Relaxed structures: InBNP

Hydrostatic pressure was applied to InBNP. The atoms and the lattice relaxed at each pressure.

InBNP (P3m1), relaxed in HSE06 (VASP):
{"group": "P3m1", "cell": {"a": 3.348, "c": 5.664}, "sites": [["B", "1a", 0, 0, 0.5466], ["In", "1c", "2/3", "1/3", 0.9761], ["N", "1a", 0, 0, 0.8175], ["P", "1c", "2/3", "1/3", 0.4198]]}

InBNP (P3m1), relaxed in vdW-DF-cx (Quantum ESPRESSO):
{"group": "P3m1", "cell": {"a": 3.341, "c": 5.691}, "sites": [["B", "1a", 0, 0, 0.5456], ["In", "1c", "2/3", "1/3", 0.9785], ["N", "1a", 0, 0, 0.8158], ["P", "1c", "2/3", "1/3", 0.4201]]}

InBNP (P3m1), relaxed in MS1 (VASP):
{"group": "P3m1", "cell": {"a": 3.357, "c": 5.706}, "sites": [["B", "1a", 0, 0, 0.545], ["In", "1c", "2/3", "1/3", 0.9776], ["N", "1a", 0, 0, 0.816], ["P", "1c", "2/3", "1/3", 0.4214]]}

InBNP (P3m1), relaxed in LAK (VASP):
{"group": "P3m1", "cell": {"a": 3.397, "c": 5.723}, "sites": [["B", "1a", 0, 0, 0.5473], ["In", "1c", "2/3", "1/3", 0.9752], ["N", "1a", 0, 0, 0.8172], ["P", "1c", "2/3", "1/3", 0.4202]]}

InBNP (P3m1), relaxed in PBEsol0 (VASP):
{"group": "P3m1", "cell": {"a": 3.325, "c": 5.632}, "sites": [["B", "1a", 0, 0, 0.5461], ["In", "1c", "2/3", "1/3", 0.9765], ["N", "1a", 0, 0, 0.8181], ["P", "1c", "2/3", "1/3", 0.4193]]}

InBNP (P3m1), at 2.5 GPa, relaxed in HSE06 (VASP):
{"group": "P3m1", "cell": {"a": 3.327, "c": 5.641}, "sites": [["B", "1a", 0, 0, 0.546], ["In", "1c", "2/3", "1/3", 0.9771], ["N", "1a", 0, 0, 0.8173], ["P", "1c", "2/3", "1/3", 0.4196]]}

InBNP (P3m1), at 2.5 GPa, relaxed in PBEsol (VASP):
{"group": "P3m1", "cell": {"a": 3.318, "c": 5.651}, "sites": [["B", "1a", 0, 0, 0.545], ["In", "1c", "2/3", "1/3", 0.9794], ["N", "1a", 0, 0, 0.8158], ["P", "1c", "2/3", "1/3", 0.4198]]}

InBNP (P3m1), at 2.5 GPa, relaxed in r2SCAN (VASP):
{"group": "P3m1", "cell": {"a": 3.336, "c": 5.662}, "sites": [["B", "1a", 0, 0, 0.5458], ["In", "1c", "2/3", "1/3", 0.9781], ["N", "1a", 0, 0, 0.8166], ["P", "1c", "2/3", "1/3", 0.4195]]}

InBNP (P3m1), at 2.5 GPa, relaxed in MS1 (VASP):
{"group": "P3m1", "cell": {"a": 3.334, "c": 5.681}, "sites": [["B", "1a", 0, 0, 0.5443], ["In", "1c", "2/3", "1/3", 0.9788], ["N", "1a", 0, 0, 0.8157], ["P", "1c", "2/3", "1/3", 0.4212]]}

InBNP (P3m1), at 2.5 GPa, relaxed in LAK (VASP):
{"group": "P3m1", "cell": {"a": 3.375, "c": 5.699}, "sites": [["B", "1a", 0, 0, 0.5467], ["In", "1c", "2/3", "1/3", 0.976], ["N", "1a", 0, 0, 0.8172], ["P", "1c", "2/3", "1/3", 0.4201]]}

InBNP (P3m1), at 2.5 GPa, relaxed in PBEsol0 (VASP):
{"group": "P3m1", "cell": {"a": 3.305, "c": 5.609}, "sites": [["B", "1a", 0, 0, 0.5455], ["In", "1c", "2/3", "1/3", 0.9775], ["N", "1a", 0, 0, 0.8179], ["P", "1c", "2/3", "1/3", 0.4191]]}

InBNP (P3m1), at 5 GPa, relaxed in HSE06 (VASP):
{"group": "P3m1", "cell": {"a": 3.307, "c": 5.619}, "sites": [["B", "1a", 0, 0, 0.5453], ["In", "1c", "2/3", "1/3", 0.9781], ["N", "1a", 0, 0, 0.8171], ["P", "1c", "2/3", "1/3", 0.4195]]}

InBNP (P3m1), at 5 GPa, relaxed in PBEsol (VASP):
{"group": "P3m1", "cell": {"a": 3.297, "c": 5.628}, "sites": [["B", "1a", 0, 0, 0.5443], ["In", "1c", "2/3", "1/3", 0.9804], ["N", "1a", 0, 0, 0.8155], ["P", "1c", "2/3", "1/3", 0.4197]]}

InBNP (P3m1), at 5 GPa, relaxed in r2SCAN (VASP):
{"group": "P3m1", "cell": {"a": 3.315, "c": 5.639}, "sites": [["B", "1a", 0, 0, 0.5451], ["In", "1c", "2/3", "1/3", 0.9791], ["N", "1a", 0, 0, 0.8164], ["P", "1c", "2/3", "1/3", 0.4194]]}

InBNP (P3m1), at 5 GPa, relaxed in MS1 (VASP):
{"group": "P3m1", "cell": {"a": 3.314, "c": 5.657}, "sites": [["B", "1a", 0, 0, 0.5437], ["In", "1c", "2/3", "1/3", 0.9797], ["N", "1a", 0, 0, 0.8156], ["P", "1c", "2/3", "1/3", 0.421]]}

InBNP (P3m1), at 5 GPa, relaxed in LAK (VASP):
{"group": "P3m1", "cell": {"a": 3.353, "c": 5.675}, "sites": [["B", "1a", 0, 0, 0.546], ["In", "1c", "2/3", "1/3", 0.9769], ["N", "1a", 0, 0, 0.817], ["P", "1c", "2/3", "1/3", 0.42]]}

InBNP (P3m1), at 5 GPa, relaxed in PBEsol0 (VASP):
{"group": "P3m1", "cell": {"a": 3.286, "c": 5.588}, "sites": [["B", "1a", 0, 0, 0.5449], ["In", "1c", "2/3", "1/3", 0.9784], ["N", "1a", 0, 0, 0.8177], ["P", "1c", "2/3", "1/3", 0.419]]}

InBNP (P3m1), at 7.5 GPa, relaxed in HSE06 (VASP):
{"group": "P3m1", "cell": {"a": 3.288, "c": 5.599}, "sites": [["B", "1a", 0, 0, 0.5448], ["In", "1c", "2/3", "1/3", 0.979], ["N", "1a", 0, 0, 0.8169], ["P", "1c", "2/3", "1/3", 0.4194]]}

InBNP (P3m1), at 7.5 GPa, relaxed in PBEsol (VASP):
{"group": "P3m1", "cell": {"a": 3.277, "c": 5.608}, "sites": [["B", "1a", 0, 0, 0.5438], ["In", "1c", "2/3", "1/3", 0.9814], ["N", "1a", 0, 0, 0.8153], ["P", "1c", "2/3", "1/3", 0.4195]]}

InBNP (P3m1), at 7.5 GPa, relaxed in r2SCAN (VASP):
{"group": "P3m1", "cell": {"a": 3.296, "c": 5.618}, "sites": [["B", "1a", 0, 0, 0.5445], ["In", "1c", "2/3", "1/3", 0.9801], ["N", "1a", 0, 0, 0.8162], ["P", "1c", "2/3", "1/3", 0.4192]]}

InBNP (P3m1), at 7.5 GPa, relaxed in MS1 (VASP):
{"group": "P3m1", "cell": {"a": 3.294, "c": 5.636}, "sites": [["B", "1a", 0, 0, 0.5431], ["In", "1c", "2/3", "1/3", 0.9807], ["N", "1a", 0, 0, 0.8153], ["P", "1c", "2/3", "1/3", 0.4209]]}

InBNP (P3m1), at 7.5 GPa, relaxed in LAK (VASP):
{"group": "P3m1", "cell": {"a": 3.332, "c": 5.654}, "sites": [["B", "1a", 0, 0, 0.5454], ["In", "1c", "2/3", "1/3", 0.978], ["N", "1a", 0, 0, 0.8167], ["P", "1c", "2/3", "1/3", 0.4199]]}

InBNP (P3m1), at 7.5 GPa, relaxed in PBEsol0 (VASP):
{"group": "P3m1", "cell": {"a": 3.268, "c": 5.57}, "sites": [["B", "1a", 0, 0, 0.5444], ["In", "1c", "2/3", "1/3", 0.9793], ["N", "1a", 0, 0, 0.8175], ["P", "1c", "2/3", "1/3", 0.4189]]}

InBNP (P3m1), at 10 GPa, relaxed in HSE06 (VASP):
{"group": "P3m1", "cell": {"a": 3.271, "c": 5.58}, "sites": [["B", "1a", 0, 0, 0.5442], ["In", "1c", "2/3", "1/3", 0.9799], ["N", "1a", 0, 0, 0.8166], ["P", "1c", "2/3", "1/3", 0.4193]]}

InBNP (P3m1), at 10 GPa, relaxed in PBEsol (VASP):
{"group": "P3m1", "cell": {"a": 3.259, "c": 5.588}, "sites": [["B", "1a", 0, 0, 0.5432], ["In", "1c", "2/3", "1/3", 0.9823], ["N", "1a", 0, 0, 0.8151], ["P", "1c", "2/3", "1/3", 0.4194]]}

InBNP (P3m1), at 10 GPa, relaxed in r2SCAN (VASP):
{"group": "P3m1", "cell": {"a": 3.278, "c": 5.599}, "sites": [["B", "1a", 0, 0, 0.544], ["In", "1c", "2/3", "1/3", 0.981], ["N", "1a", 0, 0, 0.8159], ["P", "1c", "2/3", "1/3", 0.4191]]}

InBNP (P3m1), at 10 GPa, relaxed in vdW-DF-cx (Quantum ESPRESSO):
{"group": "P3m1", "cell": {"a": 3.259, "c": 5.6}, "sites": [["B", "1a", 0, 0, 0.5432], ["In", "1c", "2/3", "1/3", 0.9824], ["N", "1a", 0, 0, 0.8149], ["P", "1c", "2/3", "1/3", 0.4194]]}

InBNP (P3m1), at 10 GPa, relaxed in MS1 (VASP):
{"group": "P3m1", "cell": {"a": 3.276, "c": 5.616}, "sites": [["B", "1a", 0, 0, 0.5425], ["In", "1c", "2/3", "1/3", 0.9818], ["N", "1a", 0, 0, 0.815], ["P", "1c", "2/3", "1/3", 0.4207]]}

InBNP (P3m1), at 10 GPa, relaxed in LAK (VASP):
{"group": "P3m1", "cell": {"a": 3.313, "c": 5.635}, "sites": [["B", "1a", 0, 0, 0.5449], ["In", "1c", "2/3", "1/3", 0.9787], ["N", "1a", 0, 0, 0.8165], ["P", "1c", "2/3", "1/3", 0.4199]]}

InBNP (P3m1), at 10 GPa, relaxed in PBEsol0 (VASP):
{"group": "P3m1", "cell": {"a": 3.251, "c": 5.551}, "sites": [["B", "1a", 0, 0, 0.5439], ["In", "1c", "2/3", "1/3", 0.9801], ["N", "1a", 0, 0, 0.8172], ["P", "1c", "2/3", "1/3", 0.4188]]}
